Relaxed structures: RuB2

Superlattices of RuB2 and RuC2 were built with (100) interfaces. Each has n planes of B and then n of C, and n was varied. Each stands free: its atoms and lattice relaxed, so the two kinds of layer share one in-plane lattice. The two pure crystals are given unstrained, in the same structure.

RuB2 (Pmmn), relaxed in rVV10 (Quantum ESPRESSO):
{"group": "Pmmn", "origin": 2, "cell": {"a": 2.891, "b": 4.679, "c": 4.074}, "sites": [["B", "4e", 0.25, 0.0552, 0.6348], ["Ru", "2a", 0.25, 0.25, 0.151]]}

RuB2 (Pmmn), relaxed in TM (VASP):
{"group": "Pmmn", "origin": 2, "cell": {"a": 2.844, "b": 4.626, "c": 4.04}, "sites": [["B", "4e", 0.25, 0.0548, 0.6358], ["Ru", "2a", 0.25, 0.25, 0.1496]]}

RuBC (Pmm2), 1 + 1 superlattice, unstable to distortion according to a learned potential, relaxed in PBEsol (VASP):
{"group": "Pmm2", "cell": {"a": 2.736, "b": 4.589, "c": 4.1}, "sites": [["B", "2g", 0, 0.1936, 0.4258], ["C", "2h", 0.5, 0.3326, 0.5703], ["Ru", "1a", 0, 0, 0.9209], ["Ru", "1d", 0.5, 0.5, 0.087]]}

RuBC (Pmm2), 1 + 1 superlattice, unstable to distortion according to a learned potential, relaxed in rVV10 (Quantum ESPRESSO):
{"group": "Pmm2", "cell": {"a": 2.743, "b": 4.732, "c": 4.284}, "sites": [["B", "2g", 0, 0.1879, 0.4545], ["C", "2h", 0.5, 0.3409, 0.537], ["Ru", "1a", 0, 0, 0.9555], ["Ru", "1d", 0.5, 0.5, 0.0616]]}

RuBC (Pmm2), 1 + 1 superlattice, unstable to distortion according to a learned potential, relaxed in TM (VASP):
{"group": "Pmm2", "cell": {"a": 2.736, "b": 4.598, "c": 4.133}, "sites": [["B", "2g", 0, 0.1944, 0.4299], ["C", "2h", 0.5, 0.3321, 0.5643], ["Ru", "1a", 0, 0, 0.9321], ["Ru", "1d", 0.5, 0.5, 0.0794]]}

RuBC (P21/m), 2 + 2 superlattice, relaxed in PBEsol (VASP):
{"group": "P2_1/m", "cell": {"a": 4.077, "b": 4.325, "c": 5.973, "beta": 96.31}, "sites": [["B", "4f", 0.3857, 0.0435, 0.1379], ["C", "4f", 0.3402, 0.081, 0.6587], ["Ru", "2e", 0.1306, 0.75, 0.8869], ["Ru", "2e", 0.1823, 0.75, 0.4134]]}

RuBC (P21/m), 2 + 2 superlattice, relaxed in TM (VASP):
{"group": "P2_1/m", "cell": {"a": 4.107, "b": 4.346, "c": 5.936, "beta": 96.58}, "sites": [["B", "4f", 0.3905, 0.0456, 0.1377], ["C", "4f", 0.3403, 0.0822, 0.6586], ["Ru", "2e", 0.128, 0.75, 0.8889], ["Ru", "2e", 0.1808, 0.75, 0.41]]}

RuC2 (Pmmn), relaxed in r2SCAN (VASP):
{"group": "Pmmn", "origin": 2, "cell": {"a": 2.547, "b": 4.303, "c": 5.196}, "sites": [["C", "4e", 0.25, 0.0815, 0.4713], ["Ru", "2a", 0.25, 0.25, 0.0771]]}

RuC2 (Pmmn), relaxed in PBEsol (VASP):
{"group": "Pmmn", "origin": 2, "cell": {"a": 2.547, "b": 4.336, "c": 4.996}, "sites": [["C", "4e", 0.25, 0.0814, 0.4689], ["Ru", "2a", 0.25, 0.25, 0.0667]]}

RuC2 (Pmmn), relaxed in TM (VASP) (doubtful: it relaxed to a cell whose proportions differ from the given one's by over 8%):
{"group": "Pmmn", "origin": 2, "cell": {"a": 2.569, "b": 4.432, "c": 4.688}, "sites": [["C", "4e", 0.25, 0.0823, 0.4687], ["Ru", "2a", 0.25, 0.25, 0.047]]}
